Relaxed structures: Ni3Sn

The amount of Ca in Ni3Sn was varied, by putting it in place of one Ni atom in cells of 32, 16 and 8 atoms. In each cell the atoms and the lattice relaxed.

Ca substituting for Ni in Ni3Sn (Pm-3m), 4.17% Ca, relaxed in r2SCAN (our DFT code):
{"group": "P4/mmm", "cell": {"a": 7.547, "c": 7.331}, "sites": [["Ca", "1a", 0, 0, 0], ["Ni", "1b", 0, 0, 0.5], ["Ni", "1c", 0.5, 0.5, 0], ["Ni", "1d", 0.5, 0.5, 0.5], ["Ni", "2e", 0, 0.5, 0.5], ["Ni", "2f", 0, 0.5, 0], ["Ni", "8s", 0, 0.2671, 0.2507], ["Ni", "8t", 0.2516, 0.5, 0.2582], ["Sn", "4j", 0.2656, 0.2656, 0], ["Sn", "4k", 0.2458, 0.2458, 0.5]]}

Ca substituting for Ni in Ni3Sn (Pm-3m), 4.17% Ca, relaxed in PBEsol (our DFT code):
{"group": "P4/mmm", "cell": {"a": 7.514, "c": 7.315}, "sites": [["Ca", "1a", 0, 0, 0], ["Ni", "1b", 0, 0, 0.5], ["Ni", "1c", 0.5, 0.5, 0], ["Ni", "1d", 0.5, 0.5, 0.5], ["Ni", "2e", 0, 0.5, 0.5], ["Ni", "2f", 0, 0.5, 0], ["Ni", "8s", 0, 0.2662, 0.2508], ["Ni", "8t", 0.2516, 0.5, 0.2577], ["Sn", "4j", 0.2649, 0.2649, 0], ["Sn", "4k", 0.2461, 0.2461, 0.5]]}

Ca substituting for Ni in Ni3Sn (Pm-3m), 4.17% Ca, relaxed in HSE06 (our DFT code):
{"group": "P4/mmm", "cell": {"a": 7.555, "c": 7.299}, "sites": [["Ca", "1a", 0, 0, 0], ["Ni", "1b", 0, 0, 0.5], ["Ni", "1c", 0.5, 0.5, 0], ["Ni", "1d", 0.5, 0.5, 0.5], ["Ni", "2e", 0, 0.5, 0.5], ["Ni", "2f", 0, 0.5, 0], ["Ni", "8s", 0, 0.265, 0.2486], ["Ni", "8t", 0.2513, 0.5, 0.2593], ["Sn", "4j", 0.2673, 0.2673, 0], ["Sn", "4k", 0.2446, 0.2446, 0.5]]}

Ca substituting for Ni in Ni3Sn (Pm-3m), 4.17% Ca, relaxed in HISS (our DFT code):
{"group": "P4/mmm", "cell": {"a": 7.522, "c": 7.24}, "sites": [["Ca", "1a", 0, 0, 0], ["Ni", "1b", 0, 0, 0.5], ["Ni", "1c", 0.5, 0.5, 0], ["Ni", "1d", 0.5, 0.5, 0.5], ["Ni", "2e", 0, 0.5, 0.5], ["Ni", "2f", 0, 0.5, 0], ["Ni", "8s", 0, 0.2643, 0.2476], ["Ni", "8t", 0.2515, 0.5, 0.26], ["Sn", "4j", 0.2681, 0.2681, 0], ["Sn", "4k", 0.2441, 0.2441, 0.5]]}

Ca substituting for Ni in Ni3Sn (Pm-3m), 8.33% Ca, relaxed in r2SCAN (our DFT code):
{"group": "I4/mmm", "cell": {"a": 7.749, "c": 7.249}, "sites": [["Ca", "2a", 0, 0, 0], ["Ni", "2b", 0, 0, 0.5], ["Ni", "4c", 0, 0.5, 0], ["Ni", "16n", 0, 0.2689, 0.2438], ["Sn", "8h", 0.2318, 0.2318, 0.5]]}

Ca substituting for Ni in Ni3Sn (Pm-3m), 8.33% Ca, relaxed in PBEsol (our DFT code):
{"group": "I4/mmm", "cell": {"a": 7.706, "c": 7.232}, "sites": [["Ca", "2a", 0, 0, 0], ["Ni", "2b", 0, 0, 0.5], ["Ni", "4c", 0, 0.5, 0], ["Ni", "16n", 0, 0.2679, 0.2442], ["Sn", "8h", 0.2326, 0.2326, 0.5]]}

Ca substituting for Ni in Ni3Sn (Pm-3m), 8.33% Ca, relaxed in HSE06 (our DFT code):
{"group": "I4/mmm", "cell": {"a": 7.744, "c": 7.237}, "sites": [["Ca", "2a", 0, 0, 0], ["Ni", "2b", 0, 0, 0.5], ["Ni", "4c", 0, 0.5, 0], ["Ni", "16n", 0, 0.2669, 0.2418], ["Sn", "8h", 0.23, 0.23, 0.5]]}

Ca substituting for Ni in Ni3Sn (Pm-3m), 8.33% Ca, relaxed in HISS (our DFT code):
{"group": "I4/mmm", "cell": {"a": 7.716, "c": 7.167}, "sites": [["Ca", "2a", 0, 0, 0], ["Ni", "2b", 0, 0, 0.5], ["Ni", "4c", 0, 0.5, 0], ["Ni", "16n", 0, 0.2654, 0.2406], ["Sn", "8h", 0.2293, 0.2293, 0.5]]}

Ca substituting for Ni in Ni3Sn (Pm-3m), 16.7% Ca, relaxed in r2SCAN (our DFT code):
8
Lattice="3.1727 0.3875 4.0513 0.5111 4.7357 4.0513 -3.1727 -0.3875 4.0513" pbc="T T T"
Sn -0.284 0.188 4.357
Ca -2.589 1.757 6.064
Ni 0.498 2.116 6.064
Ni -0.866 4.235 6.064
Ni 1.557 4.249 6.064
Sn -0.284 0.188 7.771
Ni -1.085 2.666 8.074
Ni 2.088 3.053 8.105

Ca substituting for Ni in Ni3Sn (Pm-3m), 16.7% Ca, relaxed in PBEsol (our DFT code):
8
Lattice="3.1403 0.3723 4.0333 0.4855 4.7163 4.0333 -3.1403 -0.3723 4.0333" pbc="T T T"
Sn -0.276 0.193 4.342
Ca -2.583 1.76 6.037
Ni 0.486 2.109 6.037
Ni -0.869 4.22 6.037
Ni 1.536 4.238 6.037
Sn -0.276 0.193 7.732
Ni -1.097 2.651 8.042
Ni 2.043 3.023 8.065

Ca substituting for Ni in Ni3Sn (Pm-3m), 16.7% Ca, relaxed in r2SCAN+SOC (our DFT code):
8
Lattice="3.1717 0.3865 4.054 0.5098 4.7335 4.054 -3.1717 -0.3865 4.054" pbc="T T T"
Sn -0.283 0.187 4.358
Ca -2.588 1.757 6.068
Ni 0.494 2.114 6.068
Ni -0.867 4.236 6.068
Ni 1.556 4.245 6.068
Sn -0.283 0.187 7.777
Ni -1.084 2.664 8.08
Ni 2.088 3.051 8.11

Ca substituting for Ni in Ni3Sn (Pm-3m), 16.7% Ca, relaxed in LDA (SIESTA):
8
Lattice="3.1071 0.3727 3.9833 0.4857 4.6768 3.9833 -3.1071 -0.3727 3.9833" pbc="T T T"
Sn -0.277 0.195 4.284
Ca -2.55 1.746 5.962
Ni 0.5 2.099 5.962
Ni -0.853 4.168 5.962
Ni 1.521 4.207 5.962
Sn -0.277 0.195 7.639
Ni -1.087 2.623 7.949
Ni 2.02 2.996 7.958
